Crystal record: ScAl2In3Se6 (Cm)

ScAl2In3Se6 was built from ScInSe2 (R3m) by replacing 66.7% of the Sc by Al in an ordered pattern.

Method
The geometry is from PBEsol (our DFT code, 420 eV cutoff) under symmetry constraints. Single-point runs followed with the hybrid HSE06 (VASP). Values from the machine-learned potential MACE-MPA-0 follow a separate relaxation.

Computing times, on virtual CPUs of a shared AMD EPYC server
Method | k-points | One run
PBEsol (our DFT code) | 6×6×5 | 2.8 min on 1 CPU
HSE06 (VASP) | 4×4×3 | not given
MACE-MPA-0 | n/a | under 1 s on 1 CPU
One run is the wall time to compute the 12-atom cell from scratch, at fixed geometry with those k-points, plus any analysis of its bands, orbitals and charges, which differs between methods.

Structure
data_ScAl2In3Se6
_symmetry_space_group_name_H-M 'Cm'
_symmetry_Int_Tables_number 8
_cell_length_a 6.526
_cell_length_b 11.293
_cell_length_c 7.877
_cell_angle_alpha 90
_cell_angle_beta 105.91
_cell_angle_gamma 90
loop_
_atom_site_label
_atom_site_fract_x
_atom_site_fract_y
_atom_site_fract_z
Al1 0.1673 0.1669 0.0022
Sc1 0.6647 0 0.9968
Se1 0.0719 0 0.1907
Se2 0.0594 0.3254 0.1927
Se3 0.2782 0.3243 0.8085
Se4 0.2523 0 0.8121
In1 0.3461 0.1552 0.5046
In2 0.8147 0 0.5008

Al has 6 Se at 2.56 to 2.59 Å.

Properties
Property | PBEsol | HSE06 | MACE-MPA-0
Band gap (eV) | 0.08 | 0.44 | n/a
Formation energy (eV/atom) | −0.781 | n/a | −0.792
Volume per atom (Å³) | 23.26 | n/a | 24.83
Bulk modulus (GPa) | 50 | n/a | 38
Shear modulus (GPa) | 26 | n/a | 17
Debye temperature from elasticity (K) | 253 | n/a | 206

r2SCAN in our DFT code has no result, as it relaxes the crystal to another structure. The hybrid HSE06 in our DFT code has no result, as it relaxes the crystal to another structure.

Stability
At 0 K, PBEsol finds no imaginary vibration at the zone centre. Its PBEsol energy of mixing from ScInSe2 and AlInSe2 in the R3m structure is +20 meV/atom.